Relaxed structures: SrCdF4

Films of SrCdF4 with (11-20) faces were cut to different thicknesses. Each has the bulk's composition, and bare surfaces. Indices refer to the conventional cell of the ordered crystal (R-3m). On the cubic axes of the simpler crystal in which Sr and Cd aren't told apart, (11-20) is of the type {110}. The in-plane lattice was held at the bulk's, and all atoms relaxed.

SrCdF4 (R-3m), relaxed in LDA (SIESTA):
{"group": "R-3m", "cell": {"a": 3.9, "c": 18.974}, "sites": [["Cd", "3b", 0, 0, 0.5], ["F", "6c", 0, 0, 0.1299], ["F", "6c", 0, 0, 0.3797], ["Sr", "3a", 0, 0, 0]]}

The (11-20) surface of SrCdF4 (R-3m), 4.0 Å film, relaxed in PBEsol (Quantum ESPRESSO):
12
Lattice="6.8019 -0.0001 0 -2.2964 6.4489 0 0 0 14.9762" pbc="T T F"
F 3.366 2.205 6.338
F 1.14 4.244 6.338
F 5.506 0.753 6.604
Sr -1.148 3.224 6.581
F -1 5.696 6.604
Cd 3.401 0 6.969
Cd 2.253 3.224 8.008
Sr 0 0 8.396
F 0.148 2.471 8.372
F 4.358 3.977 8.372
F 2.288 1.019 8.638
F 2.218 5.429 8.638

The (11-20) surface of SrCdF4 (R-3m), 4.0 Å film, relaxed in LDA (SIESTA):
12
Lattice="6.7135 0.0007 0 -2.2658 6.3629 0 0 0 14.9762" pbc="T T F"
F 3.318 2.17 6.342
F 1.13 4.193 6.342
F 5.438 0.734 6.609
Sr -1.133 3.181 6.57
F -0.99 5.629 6.609
Cd 3.357 0 6.978
Cd 2.224 3.182 7.999
Sr 0 0 8.406
F 0.143 2.448 8.367
F 4.305 3.916 8.367
F 2.263 1.012 8.635
F 2.185 5.352 8.635

The (11-20) surface of SrCdF4 (R-3m), 5.9 Å film, relaxed in PBEsol (Quantum ESPRESSO):
18
Lattice="6.8019 -0.0001 0 -2.2964 6.4489 0 0 0 16.9523" pbc="T T F"
F 5.495 0.766 6.447
F -0.989 5.683 6.447
Sr -1.148 3.224 6.529
F 3.367 2.31 6.581
F 1.139 4.138 6.581
Cd 3.401 0 6.71
Sr 0 0 8.476
F 2.26 0.855 8.476
F 0.001 2.44 8.476
Cd 2.253 3.224 8.476
F 4.505 4.009 8.476
F 2.246 5.593 8.476
Cd 3.401 0 10.242
F 3.367 2.31 10.372
Sr -1.148 3.224 10.423
F 1.139 4.138 10.372
F 5.495 0.766 10.505
F -0.989 5.683 10.505

The (11-20) surface of SrCdF4 (R-3m), 5.9 Å film, relaxed in LDA (SIESTA):
18
Lattice="6.7135 0.0007 0 -2.2658 6.3629 0 0 0 16.9523" pbc="T T F"
F 5.432 0.749 6.477
Sr -1.133 3.181 6.541
F -0.984 5.615 6.477
F 3.311 2.274 6.592
F 1.136 4.09 6.592
Cd 3.357 0 6.735
Sr 0 0 8.476
F 2.234 0.86 8.476
F 0.011 2.421 8.476
Cd 2.224 3.182 8.476
F 4.436 3.943 8.476
F 2.214 5.504 8.476
Cd 3.357 0 10.217
F 3.311 2.274 10.36
Sr -1.133 3.181 10.411
F 1.136 4.09 10.36
F 5.432 0.749 10.475
F -0.984 5.615 10.475

The (11-20) surface of SrCdF4 (R-3m), 7.9 Å film, relaxed in PBEsol (Quantum ESPRESSO):
24
Lattice="6.8019 -0.0001 0 -2.2964 6.4489 0 0 0 18.9285" pbc="T T F"
F 5.482 0.761 6.436
F -0.976 5.688 6.436
Sr -1.148 3.224 6.535
F 3.337 2.273 6.58
F 1.168 4.176 6.58
Cd 3.401 0 6.833
Sr 0 0 8.374
F 0.021 2.43 8.423
Cd 2.253 3.224 8.371
F 4.484 4.019 8.423
F 2.283 0.803 8.629
F 2.222 5.646 8.629
F 3.37 2.421 10.299
F 1.135 4.028 10.299
F 5.632 0.794 10.505
F -1.127 5.655 10.505
Cd 3.401 0 10.558
Sr -1.148 3.224 10.555
Cd 2.253 3.224 12.096
F 2.316 0.951 12.349
F 2.189 5.498 12.349
Sr 0 0 12.394
F 0.172 2.464 12.493
F 4.334 3.985 12.493

The (11-20) surface of SrCdF4 (R-3m), 7.9 Å film, relaxed in LDA (SIESTA):
24
Lattice="6.7135 0.0007 0 -2.2658 6.3629 0 0 0 18.9285" pbc="T T F"
F 5.415 0.743 6.474
F -0.968 5.621 6.474
F 3.287 2.241 6.607
Sr -1.133 3.181 6.556
F 1.161 4.122 6.607
Cd 3.357 0 6.872
Sr 0 0 8.395
F 0.026 2.409 8.443
Cd 2.224 3.182 8.387
F 4.421 3.955 8.443
F 2.257 0.807 8.645
F 2.191 5.557 8.645
F 3.324 2.375 10.283
F 1.124 3.988 10.283
Cd 3.357 0 10.542
F 5.554 0.773 10.485
Sr -1.133 3.181 10.533
F -1.107 5.59 10.485
Cd 2.224 3.182 12.057
F 2.294 0.941 12.322
F 2.154 5.423 12.322
Sr 0 0 12.372
F 0.165 2.439 12.455
F 4.282 3.925 12.455
